BaOsSbO6 (P312)

BaOsSbO6 was derived from BaRuSbO6 (P312) by replacing Ru by Os.

Method
r2SCAN: meta-GGA DFT (VASP), gave the structure
HSE06: hybrid DFT (VASP), at the r2SCAN geometry
PBEsol: plane-wave DFT (VASP), relaxed for itself
SevenNet-0: machine-learned potential, relaxed for itself

Computing times, on virtual CPUs of a shared Intel Xeon server
Method | k-points | One run
r2SCAN (VASP) | 7×7×6 | not given
PBEsol (VASP) | 7×7×6 | not given
MS-B86bl (VASP) | 7×7×6 | not given
MS2 (GPAW) | 7×7×6 | 6.6 min on 8 CPUs
HSE06 (VASP) | 4×4×3 | not given
HSE12s (VASP) | 4×4×3 | not given
HSE06+BSE (VASP) | 6×6×5 | not given
SevenNet-0 | n/a | under 1 s on 1 CPU
One run is the wall time to compute the 9-atom cell from scratch, at fixed geometry with those k-points, plus any analysis of its bands, orbitals and charges, which differs between methods. The time of a method with +BSE in its name includes its semilocal bands and screening, but not the run whose gap it borrows.

Spin-orbit coupling is left out of the properties listed below, though the crystal holds Os and Sb. Optical values are for the mean permittivity over polarisations, from direct transitions, broadened by 0.1 eV or more, and lack excitons, local fields and phonons. They have a k-mesh of their own (10×10×8), which can leave them a few per cent off. The onset of absorption is not the band gap. In tests on known crystals, it was typically 23% too low in PBEsol and 8% too low in r2SCAN. Where d or f shells are partly filled, semilocal DFT can put their empty levels several eV too low, or make an insulator a metal, and the spectrum is then far off. In tests on transparent crystals, the index at 589 nm was typically 11% too high in PBEsol and 6% too high in r2SCAN. In tests on known crystals, the index and extinction at 193 nm were typically 0.1 off, and at times 0.6. A method whose gap is too narrow can find absorption in a crystal that is really transparent at that wavelength. The spins were started parallel, and another order may lie lower.

Structure
{"space_group": "P312 (No. 149)", "abc_angstrom": [5.311, 5.311, 5.769], "angles": [90, 90, 120], "sites": [["O", "6l", 0.0032, 0.6212, 0.3093], ["Os", "1d", 0.3333, 0.6667, 0.5], ["Sb", "1f", 0.6667, 0.3333, 0.5], ["Ba", "1a", 0, 0, 0]]}

Properties
Property | Method and value
Band gap (eV) | r2SCAN gives 0.50, HSE06 gives 1.72, PBEsol gives 0.00
Formation energy (eV/atom) | r2SCAN gives −1.877, PBEsol gives −1.732
Spin moment per atom (μB) | r2SCAN gives 0.33, HSE06 gives 0.33, PBEsol gives 0.30
Volume per atom (Å³) | r2SCAN gives 15.66, PBEsol gives 15.51, SevenNet-0 gives 16.20
Onset of strong absorption (10 per μm), in eV | r2SCAN gives 3.06
Reflectance at 589 nm (%) | r2SCAN gives 14.8, PBEsol gives 18.7
Refractive index at 589 nm | r2SCAN gives 2.25, PBEsol gives 2.52
Extinction coefficient at 193 nm | r2SCAN gives 0.85, PBEsol gives 1.14

In r2SCAN the valence edge is mainly Os d and O p; the conduction edge is mainly Os d. The hybrid HSE12s in the program VASP disagrees on the band gap, giving 2.18 eV. Excitons were added by the Bethe-Salpeter equation (HSE06+BSE, in VASP), on r2SCAN bands moved rigidly to the gap of HSE06. In tests, such excitons' binding energies lay 10 to 90% above those of published calculations. The ions are held still. In a polar crystal their screening weakens the real binding, at times severalfold if it is well under 1 eV. In a magnet the binding energy is rough, and excitons that flip a spin are left out. In HSE06+BSE, the lowest direct exciton's binding energy is 0.94 eV. The binding energy counts from the smallest direct gap, and that exciton is dark or weak.

Stability
At 0 K, SevenNet-0 finds no imaginary vibration in a supercell of 72 atoms.